YZrAs2 (R-3m)

YZrAs2 was derived from YZrP2 (R-3m) by replacing P by As.

Structure relaxed by r2SCAN in our DFT code. Also run on that structure: RPA@r2SCAN (VASP). Relaxed separately: the hybrid HSE06 (our DFT code) and PBEsol (our DFT code).

Computing times, on virtual CPUs of a shared AMD EPYC server
Method | k-points | One run
r2SCAN (our DFT code) | 12×12×12 | 81 s on 1 CPU
PBEsol (our DFT code) | 12×12×12 | 78 s on 1 CPU
r2SCAN+SOC (our DFT code) | 12×12×12 | 2.2 min on 2 CPUs
TM (VASP) | 12×12×12 | not given
HSE06 (our DFT code) | 10×10×10 | 36 s on 8 CPUs
RPA@r2SCAN (VASP) | n/a | not given
One run is the wall time to compute the 4-atom cell from scratch, at fixed geometry with those k-points, plus any analysis of its bands, orbitals and charges, which differs between methods. The RPA's time for a cell covers about twenty starts of its program, on the primitive cell and several k-meshes, which count as one run.

The RPA's numerical error is about 5 meV per atom in a crystal with a clear gap and 15 in one without, or at times three times that, so it doesn't resolve smaller differences. The Fermi velocity is from interpolated bands, which at times puts it 10 to 20% too low. HSE06 tends to make a metal's bands too wide and its moments too large, so a GGA is often nearer to measurement. The density of states is a broadened average over interpolated bands, and can be 20% or more from the value at the Fermi level itself.

Trigonal, R-3m (No. 166, hexagonal axes), with a = 3.962 Å, c = 19.623 Å
As 6c (0, 0, 0.2454)
Y 3a (0, 0, 0)
Zr 3b (0, 0, 1/2)

Property | r2SCAN | HSE06 | PBEsol | RPA@r2SCAN
Formation energy (eV/atom) | −1.568 | −1.549 | −1.385 | −1.462
Volume per atom (Å³) | 22.23 | 21.98 | 21.47 | n/a
Bulk modulus (GPa) | n/a | n/a | 105 | n/a
Density of states at E_F (states/eV per atom) | 0.42 | 0.36 | 0.42 | n/a
Shear modulus (GPa) | n/a | n/a | 62 | n/a
Debye temperature from elasticity (K) | n/a | n/a | 371 | n/a
Highest phonon at Γ (cm⁻¹) | 233 | 241 | 240 | n/a
Mean Fermi velocity (10⁵ m/s) | 5.9 | 6.8 | 5.9 | n/a

It has no band gap in r2SCAN, and the states at the Fermi level are mainly Zr d and Y d. It has none in HSE06 either.

At 0 K, r2SCAN finds no imaginary vibration at the zone centre.